Relaxed structures: WMnFe4

In WMnFe4, one W atom in 4 was replaced by Mo or Bi. All runs used one cell of 24 atoms, in which the atoms and the lattice relaxed.

WMnFe4 (F-43m), spin-polarized, relaxed in N12 (VASP):
{"group": "F-43m", "cell": {"a": 6.529}, "sites": [["Fe", "16e", 0.1244, 0.1244, 0.3756], ["Mn", "4d", 0.25, 0.25, 0.75], ["W", "4a", 0, 0, 0]]}

Mo substituting for W in WMnFe4 (F-43m), 1 in 4, spin-polarized, relaxed in r2SCAN (VASP) (doubtful):
{"group": "P-43m", "cell": {"a": 6.72}, "sites": [["Fe", "4e", 0.3753, 0.3753, 0.3753], ["Fe", "12i", 0.1251, 0.1251, 0.376], ["Mn", "4e", 0.2504, 0.2504, 0.7496], ["Mo", "1a", 0, 0, 0], ["W", "3c", 0, 0.5, 0.5]]}

Mo substituting for W in WMnFe4 (F-43m), 1 in 4, spin-polarized, relaxed in PBEsol (VASP) (doubtful):
{"group": "P-43m", "cell": {"a": 6.536}, "sites": [["Fe", "4e", 0.3755, 0.3755, 0.3755], ["Fe", "12i", 0.1246, 0.1246, 0.3759], ["Mn", "4e", 0.2499, 0.2499, 0.7501], ["Mo", "1a", 0, 0, 0], ["W", "3c", 0, 0.5, 0.5]]}

Mo substituting for W in WMnFe4 (F-43m), 1 in 4, spin-polarized, relaxed in N12 (VASP):
{"group": "P-43m", "cell": {"a": 6.53}, "sites": [["Fe", "4e", 0.3756, 0.3756, 0.3756], ["Fe", "12i", 0.1246, 0.1246, 0.3761], ["Mn", "4e", 0.2495, 0.2495, 0.7505], ["Mo", "1a", 0, 0, 0], ["W", "3c", 0, 0.5, 0.5]]}

Bi substituting for W in WMnFe4 (F-43m), 1 in 4, spin-polarized, relaxed in r2SCAN (VASP):
{"group": "P-43m", "cell": {"a": 6.786}, "sites": [["Bi", "1a", 0, 0, 0], ["Fe", "4e", 0.3763, 0.3763, 0.3763], ["Fe", "12i", 0.1278, 0.1278, 0.381], ["Mn", "4e", 0.2567, 0.2567, 0.7433], ["W", "3c", 0, 0.5, 0.5]]}

Bi substituting for W in WMnFe4 (F-43m), 1 in 4, spin-polarized, relaxed in PBEsol (VASP):
{"group": "P-43m", "cell": {"a": 6.616}, "sites": [["Bi", "1a", 0, 0, 0], ["Fe", "4e", 0.3769, 0.3769, 0.3769], ["Fe", "12i", 0.1275, 0.1275, 0.3809], ["Mn", "4e", 0.2567, 0.2567, 0.7433], ["W", "3c", 0, 0.5, 0.5]]}

Bi substituting for W in WMnFe4 (F-43m), 1 in 4, spin-polarized, relaxed in N12 (VASP):
{"group": "P-43m", "cell": {"a": 6.602}, "sites": [["Bi", "1a", 0, 0, 0], ["Fe", "4e", 0.3769, 0.3769, 0.3769], ["Fe", "12i", 0.1271, 0.1271, 0.3811], ["Mn", "4e", 0.2572, 0.2572, 0.7428], ["W", "3c", 0, 0.5, 0.5]]}
